Monoclinic Hf5TiMo2Ga4 from first principles

Hf5TiMo2Ga4 was built from Ti3MoGa2 (Cmmm) by replacing 83.3% of the Ti by Hf in an ordered pattern.

Method
r2SCAN: meta-GGA DFT, gave the structure
PBEsol: plane-wave DFT, relaxed for itself
SevenNet-0: machine-learned potential, relaxed for itself

Computing times, on virtual CPUs of a shared AMD EPYC server
Method | k-points | One run
r2SCAN | 6×6×5 | 4.3 min on 1 CPU
PBEsol | 6×6×5 | 2.8 min on 1 CPU
r2SCAN+SOC | 6×6×5 | 3.2 min on 6 CPUs
SevenNet-0 | n/a | under 1 s on 1 CPU
One run is the wall time to compute the 12-atom cell from scratch, at fixed geometry with those k-points, plus any analysis of its bands, orbitals and charges, which differs between methods.

The density of states is a broadened average over interpolated bands, and can be 20% or more from the value at the Fermi level itself.

Properties
Property | r2SCAN | PBEsol | SevenNet-0
Formation energy (eV/atom) | −0.439 | −0.420 | −0.414
Volume per atom (Å³) | 17.74 | 17.35 | 18.02
Bulk modulus (GPa) | n/a | 145 | n/a
Density of states within 0.4 eV of E_F (states/eV per atom) | 0.39 | 0.46 | n/a
Shear modulus (GPa) | n/a | 66 | n/a
Debye temperature from elasticity (K) | n/a | 310 | n/a

It has no band gap in r2SCAN.

Stability
At 0 K, r2SCAN finds no imaginary vibration at the zone centre, though SevenNet-0 finds a vibration that is very soft or unstable. Its r2SCAN energy of mixing from Ti3MoGa2 and Hf3MoGa2 in the Cmmm structure is +20 meV/atom.

Structure
The crystal is monoclinic, Cm (No. 8), with a = 8.948 Å, b = 7.061 Å, c = 7.100 Å, β = 108.4°. Its sites are Hf 2a (0.000, 0, 0.003), 2a (0.500, 0, 0.001), 2a (0.163, 0, 0.662), 2a (0.668, 0, 0.662), 2a (0.334, 0, 0.338); Ti 2a (0.833, 0, 0.330); Ga 4b (0.079, 0.251, 0.316), 4b (0.421, 0.251, 0.683); Mo 4b (0.251, 0.252, 0.003).